Relaxed structures: TiSn2NbS8

The amount of As in TiSn2NbS8 was varied, by putting it in place of one S atom (site 2 of 8) in cells of 36 and 12 atoms. In each cell the atoms and the lattice relaxed.

As substituting for S (site 2 of 8) in TiSn2NbS8 (P3m1), 4.17% As, relaxed in PBE+D3(BJ) (GPAW):
{"group": "P31m", "cell": {"a": 6.102, "c": 22.567}, "sites": [["As", "1a", 0, 0, 0.8161], ["Nb", "3c", 0, 0.334, 0.5065], ["S", "1a", 0, 0, 0.0583], ["S", "1a", 0, 0, 0.3218], ["S", "1a", 0, 0, 0.5712], ["S", "2b", "1/3", "2/3", 0.0585], ["S", "2b", "1/3", "2/3", 0.3218], ["S", "2b", "1/3", "2/3", 0.5715], ["S", "2b", "1/3", "2/3", 0.808], ["S", "3c", 0, 0.6667, 0.1865], ["S", "3c", 0, 0.6667, 0.9228], ["S", "3c", 0, 0.6669, 0.4417], ["S", "3c", 0, 0.6725, 0.688], ["Sn", "3c", 0, 0.333, 0.9907], ["Sn", "3c", 0, 0.3333, 0.2541], ["Ti", "3c", 0, 0.3376, 0.7473]]}

As substituting for S (site 2 of 8) in TiSn2NbS8 (P3m1), 12.5% As, relaxed in PBE+D3(BJ) (GPAW):
12
Lattice="3.5215 0 0 -1.7608 -3.0497 0 0 0 -22.5724" pbc="T T T"
Sn 0 0 -22.342
S 1.761 -1.017 -20.777
As 0 -2.033 -18.499
Ti 0 0 -16.828
S 1.761 -1.017 -15.562
S 0 -2.033 -12.881
Nb 0 0 -11.414
S 1.761 -1.017 -9.954
S 0 -2.033 -7.25
Sn 0 0 -5.723
S 1.761 -1.017 -4.195
S 0 -2.033 -1.297
